Relaxed structures: Hf2Ti2N3

One point defect at a time was put into Hf2Ti2N3: N vacancy (next to 3 Hf and 3 Ti); Hf-on-Ti antisite; Ti interstitial. The perfect cell has 35 atoms. Its lattice was held, and the atoms relaxed.

Hf2Ti2N3 (P-1), relaxed in r2SCAN:
{"group": "P-1", "cell": {"a": 3.137, "b": 5.269, "c": 5.505, "alpha": 104.88, "beta": 106.55, "gamma": 90.0}, "sites": [["Hf", "2i", 0.3842, 0.154, 0.7682], ["N", "1a", 0, 0, 0], ["N", "2i", 0.2478, 0.7535, 0.4955], ["Ti", "2i", 0.143, 0.3561, 0.2856]]}

Hf2Ti2N3 (P-1), relaxed in PBEsol:
{"group": "P-1", "cell": {"a": 3.12, "b": 5.248, "c": 5.458, "alpha": 104.36, "beta": 106.61, "gamma": 90.0}, "sites": [["Hf", "2i", 0.3823, 0.1466, 0.7648], ["N", "1a", 0, 0, 0], ["N", "2i", 0.2484, 0.7501, 0.4966], ["Ti", "2i", 0.1426, 0.357, 0.2857]]}

A neutral N vacancy (next to 3 Hf and 3 Ti) in Hf2Ti2N3 (P-1), 35-atom cell, relaxed in r2SCAN:
34
Lattice="-5.2772 4.7051 0.0226 -3.8878 -4.7051 -5.0597 -1.3893 -6.2734 5.0824" pbc="T T T"
N -9.145 -0.002 -5.002
Hf -5.324 -3.146 -4.291
N -6.837 -1.577 -3.792
Ti -8.157 -3.136 -3.222
Ti -8.144 -0.004 -3.164
Ti -6.258 -4.719 -1.783
Ti -6.276 -1.665 -1.797
Ti -6.266 1.67 -1.798
N -2.325 -1.539 -1.252
N -7.601 -6.273 -1.227
N -7.604 -3.17 -1.23
Hf -3.88 -6.291 -0.758
Hf -3.881 -3.124 -0.775
Hf -3.854 0.007 -0.757
Hf -9.117 -4.712 -0.727
N -5.275 -7.85 0.018
N -5.297 -4.713 0.037
N -5.277 -1.553 -0.003
N -5.286 1.573 0.008
Hf -6.726 -6.272 0.816
Hf -6.707 -3.116 0.79
Hf -1.45 -1.585 0.767
Hf -6.694 0.001 0.866
N -2.963 -6.269 1.26
N -8.225 -4.697 1.3
N -2.959 -3.137 1.258
N -2.959 -0.005 1.268
Ti -4.259 -7.847 1.83
Ti -4.248 -4.704 1.802
Ti -4.267 -1.564 1.819
Ti -2.387 -6.254 3.275
Ti -2.399 -3.141 3.266
N -3.719 -4.704 3.832
Hf -5.237 -3.133 4.332

A neutral N vacancy (next to 3 Hf and 3 Ti) in Hf2Ti2N3 (P-1), 35-atom cell, relaxed in PBEsol:
34
Lattice="-5.2305 4.6806 0.0015 -3.8737 -4.6806 -5.0679 -1.3568 -6.2408 5.0694" pbc="T T T"
N -9.088 -0.002 -5.033
Hf -5.304 -3.125 -4.334
N -6.807 -1.561 -3.792
Ti -8.099 -3.117 -3.248
Ti -8.093 -0.002 -3.215
Ti -6.209 -4.694 -1.811
Ti -6.214 -1.649 -1.825
Ti -6.206 1.654 -1.823
N -7.528 -6.241 -1.27
N -7.531 -3.145 -1.274
N -2.301 -1.539 -1.272
Hf -3.84 -3.105 -0.754
Hf -3.841 -6.259 -0.741
Hf -9.032 -4.686 -0.74
Hf -3.815 0.006 -0.739
N -5.227 -7.807 -0.003
N -5.243 -4.686 0.011
N -5.23 -1.548 -0.019
N -5.238 1.562 -0.01
Hf -6.656 -3.103 0.729
Hf -1.441 -1.579 0.734
Hf -6.67 -6.237 0.751
Hf -6.639 0.001 0.804
N -2.94 -6.238 1.263
N -8.163 -4.676 1.283
N -2.939 -3.122 1.261
N -2.937 -0.004 1.268
Ti -4.215 -7.807 1.814
Ti -4.207 -4.681 1.788
Ti -4.223 -1.555 1.804
Ti -2.354 -6.223 3.26
Ti -2.365 -3.125 3.25
N -3.661 -4.681 3.796
Hf -5.163 -3.119 4.338

A neutral Hf-on-Ti antisite in Hf2Ti2N3 (P-1), 35-atom cell, relaxed in r2SCAN:
35
Lattice="-5.2772 4.7051 0.0226 -3.8878 -4.7051 -5.0597 -1.3893 -6.2734 5.0824" pbc="T T T"
Hf -5.349 -3.127 -4.299
N -6.826 -1.577 -3.808
Ti -8.156 -3.14 -3.23
Hf -8.213 -0.001 -3.21
Ti -6.267 -4.704 -1.787
Ti -6.273 -1.584 -1.766
Ti -6.275 1.583 -1.766
N -7.592 -6.27 -1.221
N -7.584 -3.144 -1.214
N -2.33 -1.564 -1.247
N -7.57 -0.003 -1.156
Hf -9.113 -4.698 -0.779
Hf -3.843 0.003 -0.767
Hf -3.836 -6.289 -0.736
Hf -3.837 -3.13 -0.731
N -5.282 -7.843 0.017
N -5.277 -4.706 0.032
N -5.273 -1.565 0.032
N -5.278 1.567 0.025
Hf -6.702 -6.271 0.809
Hf -6.708 -3.137 0.82
Hf -1.46 -1.578 0.768
Hf -6.701 -0.003 0.838
N -2.955 -6.277 1.266
N -8.214 -4.693 1.275
N -2.954 -3.139 1.277
N -2.963 0.002 1.257
Ti -4.275 -7.847 1.827
Ti -4.267 -4.701 1.826
Ti -4.261 -1.558 1.83
Ti -2.418 -6.279 3.261
Ti -2.398 -3.134 3.278
N -3.715 -4.702 3.828
Hf -5.235 -3.139 4.282
N -1.413 -6.272 5.017

A neutral Hf-on-Ti antisite in Hf2Ti2N3 (P-1), 35-atom cell, relaxed in PBEsol:
35
Lattice="-5.2305 4.6806 0.0015 -3.8737 -4.6806 -5.0679 -1.3568 -6.2408 5.0694" pbc="T T T"
Hf -5.324 -3.113 -4.352
N -6.793 -1.571 -3.81
Ti -8.095 -3.124 -3.254
Hf -8.17 -0.001 -3.229
Ti -6.219 -4.68 -1.814
Ti -6.223 -1.573 -1.794
Ti -6.227 1.571 -1.795
N -7.519 -6.238 -1.268
N -7.511 -3.126 -1.261
N -2.304 -1.557 -1.274
N -7.493 -0.003 -1.199
Hf -9.027 -4.673 -0.77
Hf -3.797 -6.255 -0.716
Hf -3.797 -3.115 -0.71
Hf -3.804 0.003 -0.744
N -5.235 -7.803 -0.004
N -5.23 -4.682 0.01
N -5.225 -1.557 0.011
N -5.231 1.559 0.004
Hf -6.652 -6.239 0.741
Hf -1.451 -1.569 0.724
Hf -6.653 -3.119 0.751
Hf -6.645 -0.002 0.776
N -2.934 -6.243 1.269
N -8.147 -4.666 1.26
N -2.932 -3.123 1.281
N -2.942 0.001 1.261
Ti -4.229 -7.804 1.81
Ti -4.222 -4.677 1.81
Ti -4.216 -1.552 1.815
Ti -2.384 -6.246 3.242
Ti -2.363 -3.118 3.26
N -3.657 -4.679 3.79
Hf -5.161 -3.123 4.299
N -1.382 -6.24 4.999

A neutral Ti interstitial in Hf2Ti2N3 (P-1), 35-atom cell, relaxed in r2SCAN:
36
Lattice="-5.2772 4.7051 0.0226 -3.8878 -4.7051 -5.0597 -1.3893 -6.2734 5.0824" pbc="T T T"
Hf -5.329 -3.121 -4.277
N -6.832 -1.548 -3.754
Ti -8.168 -3.102 -3.224
Ti -8.165 0.041 -3.227
Ti -6.274 -4.689 -1.791
Ti -6.277 -1.516 -1.802
Ti -6.586 1.604 -1.634
N -7.609 -6.242 -1.26
N -7.614 -3.121 -1.273
N -2.367 -1.468 -1.216
N -7.636 -0.042 -1.196
Hf -3.866 -6.264 -0.83
Hf -3.905 -3.115 -0.803
Hf -9.113 -4.67 -0.738
Hf -3.823 -0.032 -0.61
N -5.286 -10.927 0.034
N -5.269 -7.842 0.011
N -5.265 -4.699 0.046
N -5.277 -1.544 0.023
N -5.289 1.613 -0.003
Hf -6.726 -6.318 0.68
Hf -6.73 -3.056 0.657
Hf -6.649 0.028 0.848
Hf -1.411 -1.528 0.852
N -2.91 -6.323 1.238
N -2.918 -3.044 1.241
N -8.148 -4.677 1.339
N -2.939 0.034 1.319
Ti -3.969 -4.69 1.677
Ti -4.286 -7.8 1.82
Ti -4.277 -1.57 1.848
Ti -5.97 -4.68 2.568
Ti -2.381 -6.264 3.284
Ti -2.39 -3.127 3.272
N -3.798 -4.682 3.787
Hf -5.217 -3.039 4.45

A neutral Ti interstitial in Hf2Ti2N3 (P-1), 35-atom cell, relaxed in PBEsol:
36
Lattice="-5.2305 4.6806 0.0015 -3.8737 -4.6806 -5.0679 -1.3568 -6.2408 5.0694" pbc="T T T"
Hf -5.312 -3.1 -4.329
N -6.804 -1.539 -3.764
Ti -8.108 -3.088 -3.251
Ti -8.11 0.04 -3.25
Ti -6.227 -4.663 -1.813
Ti -6.227 -1.501 -1.824
Ti -6.525 1.598 -1.664
N -7.531 -6.212 -1.301
N -7.537 -3.106 -1.312
N -2.348 -1.455 -1.235
N -7.572 -0.044 -1.242
Hf -3.823 -6.241 -0.798
Hf -3.853 -3.095 -0.764
Hf -9.022 -4.651 -0.736
Hf -3.79 -0.018 -0.614
N -5.237 -10.87 0.013
N -5.224 -7.802 -0.01
N -5.214 -4.678 0.016
N -5.23 -1.535 0.002
N -5.247 1.608 -0.013
Hf -6.673 -6.284 0.643
Hf -6.671 -3.052 0.617
Hf -1.408 -1.509 0.8
Hf -6.609 0.025 0.768
N -2.882 -6.295 1.237
N -2.889 -3.026 1.245
N -8.098 -4.654 1.314
N -2.924 0.036 1.315
Ti -3.935 -4.668 1.668
Ti -4.243 -7.751 1.804
Ti -4.234 -1.569 1.827
Ti -5.909 -4.655 2.535
Ti -2.344 -6.241 3.267
Ti -2.351 -3.11 3.253
N -3.719 -4.657 3.758
Hf -5.145 -3.028 4.429
